Relaxed structures: Bi4Sb2Te9

One point defect at a time was put into a sheet of Bi4Sb2Te9: Bi-on-Sb antisite; Bi-on-Te antisite (next to 3 Bi). The perfect cell has 30 atoms. Its lattice was held, and the atoms relaxed.

A sheet of Bi4Sb2Te9, relaxed in r2SCAN:
30
Lattice="2.1812 11.3635 0 -8.725 0 0 0 0 20.6392" pbc="T T F"
Te -4.361 6.316 6.538
Te 0.001 6.316 6.538
Te -6.544 2.441 6.636
Te -2.181 2.441 6.636
Te -6.542 10.194 6.582
Te -2.179 10.194 6.582
Sb -4.358 1.237 8.302
Sb 0.004 1.237 8.302
Bi -6.54 5.059 8.271
Bi -2.177 5.059 8.271
Bi -4.359 8.859 8.273
Bi 0.004 8.859 8.273
Te -6.544 0 10.32
Te -2.181 0 10.32
Te -4.363 3.78 10.328
Te 0 3.78 10.328
Te -6.544 7.584 10.311
Te -2.181 7.584 10.311
Sb -6.548 10.127 12.337
Sb -2.186 10.127 12.337
Bi -6.548 2.505 12.366
Bi -2.185 2.505 12.366
Bi -4.366 6.305 12.368
Bi -0.004 6.305 12.368
Te -4.363 8.923 14.004
Te 0 8.923 14.004
Te -4.365 1.169 14.057
Te -0.002 1.169 14.057
Te -6.545 5.048 14.101
Te -2.183 5.048 14.101

A neutral Bi-on-Sb antisite in a sheet of Bi4Sb2Te9, 30-atom cell, relaxed in r2SCAN:
30
Lattice="2.1812 11.3635 0 -8.725 0 0 0 0 20.6392" pbc="T T F"
Te -4.351 6.332 6.54
Te -0.007 6.299 6.538
Te -6.542 10.106 6.547
Te -6.478 2.482 6.591
Te -2.246 2.484 6.594
Te -2.18 10.192 6.565
Sb -4.355 1.266 8.23
Bi 0 1.225 8.333
Bi -6.526 5.064 8.262
Bi -2.19 5.068 8.281
Bi 0.006 8.844 8.261
Bi -4.361 8.856 8.27
Te -4.367 3.78 10.333
Te 0.005 3.791 10.337
Te -6.546 7.586 10.31
Te -2.18 7.582 10.325
Te -0.002 11.348 10.33
Te -4.362 11.357 10.347
Sb -6.541 10.146 12.299
Bi -6.548 2.508 12.374
Bi -2.185 2.501 12.366
Bi -4.363 6.301 12.36
Bi -0.007 6.326 12.394
Sb -2.19 10.098 12.417
Te -4.363 8.918 14.019
Te -0.003 8.921 14.029
Te -4.361 1.174 14.075
Te -0.004 1.168 14.053
Te -2.185 5.041 14.101
Te -6.543 5.052 14.107

A neutral Bi-on-Sb antisite in a sheet of Bi4Sb2Te9, 30-atom cell, relaxed in PBEsol:
30
Lattice="2.152 11.2119 0 -8.6079 0 0 0 0 20.6392" pbc="T T F"
Te -6.383 2.448 6.623
Te -2.226 2.449 6.624
Te -4.294 6.243 6.551
Te -0.005 6.217 6.55
Te -6.454 9.975 6.553
Te -2.15 10.068 6.593
Sb -4.299 1.242 8.329
Bi 0.002 1.226 8.328
Bi -6.441 4.996 8.291
Bi -2.158 4.994 8.302
Bi -4.299 8.736 8.284
Bi 0.003 8.726 8.278
Te -4.307 3.722 10.326
Te 0.004 3.742 10.333
Te -6.457 7.492 10.321
Te -2.151 7.49 10.33
Te -4.29 11.203 10.34
Te -0.014 11.197 10.333
Bi -4.308 6.222 12.343
Sb -6.458 9.989 12.285
Sb -2.157 9.968 12.329
Bi -6.461 2.472 12.361
Bi -2.155 2.47 12.354
Bi -0.004 6.239 12.363
Te -4.304 1.149 14.05
Te -0.004 1.144 14.045
Te -4.308 8.802 13.987
Te 0.003 8.81 13.996
Te -6.456 4.981 14.095
Te -2.154 4.979 14.09

A neutral Bi-on-Te antisite (next to 3 Bi) in a sheet of Bi4Sb2Te9, 30-atom cell, relaxed in r2SCAN:
30
Lattice="2.1812 11.3635 0 -8.725 0 0 0 0 20.6392" pbc="T T F"
Bi -0.02 6.27 6.324
Te -4.359 6.315 6.541
Te -6.546 10.182 6.581
Te -2.186 10.219 6.616
Te -6.508 2.403 6.686
Te -2.214 2.425 6.689
Bi -6.604 5.101 8.213
Bi -2.128 5.07 8.221
Bi -0.009 8.756 8.158
Sb 0.007 1.234 8.293
Bi -4.381 8.821 8.293
Sb -4.356 1.201 8.41
Te -6.568 0.012 10.348
Te 0.01 3.791 10.333
Te -6.549 7.576 10.286
Te -2.182 7.598 10.316
Te -2.142 0.036 10.357
Te -4.38 3.736 10.424
Bi -2.204 2.5 12.331
Bi -4.355 6.303 12.326
Sb -2.153 10.171 12.291
Bi -6.535 2.542 12.404
Bi -0.021 6.291 12.365
Sb -6.534 10.152 12.43
Te -0.037 8.946 13.994
Te -4.292 8.958 13.976
Te -0.007 1.149 14.106
Te -4.356 1.156 14.066
Te -6.545 5.097 14.115
Te -2.183 5.077 14.097

A neutral Bi-on-Te antisite (next to 3 Bi) in a sheet of Bi4Sb2Te9, 30-atom cell, relaxed in PBEsol:
30
Lattice="2.152 11.2119 0 -8.6079 0 0 0 0 20.6392" pbc="T T F"
Bi -0.034 6.179 6.347
Te -4.298 6.229 6.568
Te -6.461 10.053 6.599
Te -2.156 10.091 6.632
Te -6.407 2.38 6.713
Te -2.193 2.396 6.718
Bi -6.515 5.03 8.241
Bi -0.01 8.64 8.192
Sb 0.006 1.229 8.34
Bi -2.108 4.997 8.274
Bi -4.318 8.719 8.299
Sb -4.296 1.204 8.444
Te -2.094 0.017 10.338
Te 0.016 3.729 10.326
Te -6.466 7.489 10.311
Te -2.149 7.501 10.322
Te -6.49 0.015 10.356
Te -4.332 3.693 10.392
Sb -2.12 10.023 12.239
Bi -2.171 2.467 12.315
Bi -4.297 6.219 12.311
Bi -0.017 6.214 12.342
Bi -6.451 2.505 12.403
Sb -6.45 9.995 12.352
Te -4.221 8.844 13.938
Te -4.292 1.127 14.046
Te -0.041 8.822 13.963
Te -0.015 1.131 14.073
Te -6.454 5.04 14.11
Te -2.156 4.986 14.083
